Relaxed structures: ZrSnSe4

Sheets with different numbers of (100) layers were taken from layered ZrSnSe4, stacked as in the bulk. Indices refer to the conventional cell of the ordered crystal (P2/m). On the hexagonal axes of the simpler crystal in which Zr and Sn aren't told apart, (100) is of the type {0001}. Each sheet stands free in vacuum, and its atoms and in-plane lattice relaxed.

A sheet of ZrSnSe4 (P2/m), 1 layer, relaxed in PBE+D3(BJ) (VASP):
6
Lattice="3.7284 0 0 0 6.7159 0 0 0 16.1888" pbc="T T F"
Se 0 2.206 6.491
Se 1.864 5.64 6.48
Zr 0 0 8.094
Sn 1.864 3.358 8.094
Se 1.864 1.076 9.709
Se 0 4.509 9.697

A sheet of ZrSnSe4 (P2/m), 2 layers, relaxed in PBE+D3(BJ) (VASP):
12
Lattice="3.7339 0 0 0 6.7074 0 0 0 22.1446" pbc="T T F"
Se 0 2.14 6.416
Se 1.867 5.638 6.417
Sn 1.867 3.357 7.954
Zr 0 6.671 8.094
Se 1.867 1.06 9.649
Se 0 4.427 9.608
Se 0 2.044 12.536
Se 1.867 5.412 12.496
Zr 0 6.508 14.05
Sn 1.867 3.114 14.191
Se 1.867 0.833 15.728
Se 0 4.332 15.729
